RbAuO2 (C2/m)

This crystal was derived from KAuO2 (C2/m) by replacing K by Rb.

Method
We optimised the atoms and lattice with plane-wave HSE06 in VASP, keeping the symmetry. For comparison we relaxed it with r2SCAN (VASP) and the machine-learned potential SevenNet-l3i5+D3(BJ).

Computing times, on virtual CPUs of a shared Intel Xeon server
Method | k-points | One run
HSE06 (VASP) | 4×4×2 | 6.8 min on 1 CPU
r2SCAN (VASP) | 11×11×6 | 4.9 min on 1 CPU
TASK (VASP) | 11×11×6 | 4.6 min on 1 CPU
HSE06+BSE (VASP) | 11×11×5 | 87 min on 16 CPUs
SevenNet-l3i5+D3(BJ) | n/a | under 1 s on 1 CPU
One run is the wall time to compute the 4-atom cell from scratch, at fixed geometry with those k-points, plus any analysis of its bands, orbitals and charges, which differs between methods. Semilocal runs correct the energies, forces and stresses of HSE06 (VASP) for a coarse k-mesh, and a single run's time leaves them out. The time of a method with +BSE in its name includes its semilocal bands and screening, but not the run whose gap it borrows.

Optical values are for the mean permittivity over polarisations, from direct transitions, broadened by 0.1 eV or more, and lack excitons, local fields and phonons. They have a k-mesh of their own (20×20×12), which can leave them a few per cent off. For HSE06 they come from its own bands, often on a coarser mesh. The onset of absorption is not the band gap. In tests on known crystals, it was typically 23% too low in PBEsol and 8% too low in r2SCAN, but 9% too high with the hybrid HSE06. In tests on transparent crystals, the index at 589 nm was typically 11% too high in PBEsol and 6% too high in r2SCAN, and 3 or 4% off with the hybrid HSE06. The HSE06 k-mesh is coarse, which can put its gap about 0.1 eV off.

Structure
The crystal is monoclinic (C2/m). Its primitive cell in JSON:
{"lattice_angstrom": [[4.0832, -1.5434, -0.0114], [4.0832, 1.5434, -0.0114], [-3.8586, 0.0, 5.9741]], "species": ["O", "O", "Rb", "Au"], "fractional": [[0.4235, 0.4235, 0.2867], [0.5765, 0.5765, 0.7133], [0.0, 0.0, 0.0], [0.0, 0.0, 0.5]]}

Stability
At 0 K, PBEsol in the program VASP finds no imaginary vibration at the zone centre, though SevenNet-l3i5+D3(BJ) finds almost no stiffness against one strain.

Properties
Band gap (eV): HSE06 gives 2.95, r2SCAN gives 1.50
Formation energy (eV/atom): HSE06 gives −0.699, r2SCAN gives −0.882, SevenNet-l3i5+D3(BJ) gives −0.768
Volume per atom (Å³): HSE06 gives 18.79, r2SCAN gives 18.49, SevenNet-l3i5+D3(BJ) gives 18.59
Onset of strong absorption (10 per μm), in eV: HSE06 gives 4.45, r2SCAN gives 3.48
Reflectance at 589 nm (%): HSE06 gives 10.9, r2SCAN gives 15.1

In HSE06 the gap is indirect; the valence edge is mainly O p and Au d. Excitons were added by the Bethe-Salpeter equation (HSE06+BSE, in VASP), on r2SCAN bands moved rigidly to the gap of HSE06. In tests, such excitons' binding energies lay 10 to 90% above those of published calculations. The ions are held still. In a polar crystal their screening weakens the real binding, at times severalfold if it is well under 1 eV. In HSE06+BSE, the lowest direct exciton's binding energy is 1.98 eV. The binding energy counts from the smallest direct gap, and that exciton is dark or weak.

Experiment
A sample of this composition has been made, with a cell that fits Cmcm (Wasel-Nielen et al., 1970).